Relaxed structures: Hf2CN

Shear strain was applied to Hf2CN between [001] and [100]. The strain is the decrease of the right angle between them, in hundredths of a radian. Indices refer to the conventional cell of the ordered crystal (Pm). On the cubic axes of the simpler crystal in which C and N aren't told apart, [001] is of the type <111> and [100] is of the type <211>. Only the atoms relaxed in the strained cells.

Hf2CN (Pm), +1.2% shear strain between [001] and [100], relaxed in r2SCAN (VASP):
{"group": "Pm", "cell": {"a": 5.605, "b": 3.239, "c": 7.921, "beta": 90.68}, "sites": [["C", "1a", 0.3332, 0, 0.8279], ["C", "1a", 0.6679, 0, 0.1701], ["C", "1b", 0.1659, 0.5, 0.1691], ["Hf", "1a", 0.0015, 0, 0.0022], ["Hf", "1a", 0.3346, 0, 0.3286], ["Hf", "1a", 0.6627, 0, 0.6695], ["Hf", "1b", 0.1678, 0.5, 0.6697], ["Hf", "1b", 0.4985, 0.5, 0.0012], ["Hf", "1b", 0.8349, 0.5, 0.3289], ["N", "1a", 0.9979, 0, 0.5029], ["N", "1b", 0.5018, 0.5, 0.5044], ["N", "1b", 0.8333, 0.5, 0.8257]]}

Hf2CN (Pm), +1.2% shear strain between [001] and [100], relaxed in PBE (Quantum ESPRESSO):
{"group": "Pm", "cell": {"a": 5.635, "b": 3.257, "c": 7.963, "beta": 90.67}, "sites": [["C", "1a", 0.3331, 0, 0.8284], ["C", "1a", 0.6678, 0, 0.1697], ["C", "1b", 0.166, 0.5, 0.1688], ["Hf", "1a", 0.0014, 0, 0.0021], ["Hf", "1a", 0.3346, 0, 0.3289], ["Hf", "1a", 0.6629, 0, 0.6692], ["Hf", "1b", 0.1678, 0.5, 0.6695], ["Hf", "1b", 0.4985, 0.5, 0.0011], ["Hf", "1b", 0.8348, 0.5, 0.3291], ["N", "1a", 0.9981, 0, 0.5026], ["N", "1b", 0.5017, 0.5, 0.5041], ["N", "1b", 0.8333, 0.5, 0.8264]]}

Hf2CN (Pm), +2.4% shear strain between [001] and [100], relaxed in r2SCAN (VASP):
{"group": "Pm", "cell": {"a": 5.606, "b": 3.239, "c": 7.921, "beta": 91.36}, "sites": [["C", "1a", 0.333, 0, 0.8278], ["C", "1a", 0.6681, 0, 0.1701], ["C", "1b", 0.1661, 0.5, 0.1691], ["Hf", "1a", 0.0012, 0, 0.002], ["Hf", "1a", 0.3359, 0, 0.3284], ["Hf", "1a", 0.6618, 0, 0.6698], ["Hf", "1b", 0.167, 0.5, 0.6695], ["Hf", "1b", 0.4979, 0.5, 0.0014], ["Hf", "1b", 0.8362, 0.5, 0.3288], ["N", "1a", 0.9977, 0, 0.5029], ["N", "1b", 0.5018, 0.5, 0.5045], ["N", "1b", 0.8332, 0.5, 0.8256]]}

Hf2CN (Pm), +2.4% shear strain between [001] and [100], relaxed in PBE (Quantum ESPRESSO):
{"group": "Pm", "cell": {"a": 5.636, "b": 3.257, "c": 7.963, "beta": 91.36}, "sites": [["C", "1a", 0.333, 0, 0.8284], ["C", "1a", 0.668, 0, 0.1697], ["C", "1b", 0.1662, 0.5, 0.1688], ["Hf", "1a", 0.0011, 0, 0.0019], ["Hf", "1a", 0.3359, 0, 0.3288], ["Hf", "1a", 0.662, 0, 0.6696], ["Hf", "1b", 0.167, 0.5, 0.6693], ["Hf", "1b", 0.4979, 0.5, 0.0014], ["Hf", "1b", 0.8362, 0.5, 0.329], ["N", "1a", 0.9979, 0, 0.5026], ["N", "1b", 0.5016, 0.5, 0.5042], ["N", "1b", 0.8332, 0.5, 0.8264]]}

Hf2CN (Pm), +3.6% shear strain between [001] and [100], relaxed in r2SCAN (VASP):
{"group": "Pm", "cell": {"a": 5.606, "b": 3.239, "c": 7.922, "beta": 92.05}, "sites": [["C", "1a", 0.3329, 0, 0.8278], ["C", "1a", 0.6683, 0, 0.1701], ["C", "1b", 0.1662, 0.5, 0.169], ["Hf", "1a", 0.0008, 0, 0.0018], ["Hf", "1a", 0.3373, 0, 0.3283], ["Hf", "1a", 0.6609, 0, 0.6702], ["Hf", "1b", 0.1662, 0.5, 0.6694], ["Hf", "1b", 0.4974, 0.5, 0.0017], ["Hf", "1b", 0.8376, 0.5, 0.3286], ["N", "1a", 0.9975, 0, 0.5029], ["N", "1b", 0.5017, 0.5, 0.5046], ["N", "1b", 0.8332, 0.5, 0.8255]]}

Hf2CN (Pm), +3.6% shear strain between [001] and [100], relaxed in PBE (Quantum ESPRESSO):
{"group": "Pm", "cell": {"a": 5.636, "b": 3.257, "c": 7.964, "beta": 92.05}, "sites": [["C", "1a", 0.3328, 0, 0.8284], ["C", "1a", 0.6683, 0, 0.1698], ["C", "1b", 0.1663, 0.5, 0.1688], ["Hf", "1a", 0.0007, 0, 0.0017], ["Hf", "1a", 0.3372, 0, 0.3287], ["Hf", "1a", 0.6611, 0, 0.67], ["Hf", "1b", 0.1662, 0.5, 0.6692], ["Hf", "1b", 0.4974, 0.5, 0.0016], ["Hf", "1b", 0.8376, 0.5, 0.3289], ["N", "1a", 0.9977, 0, 0.5025], ["N", "1b", 0.5016, 0.5, 0.5042], ["N", "1b", 0.8332, 0.5, 0.8263]]}
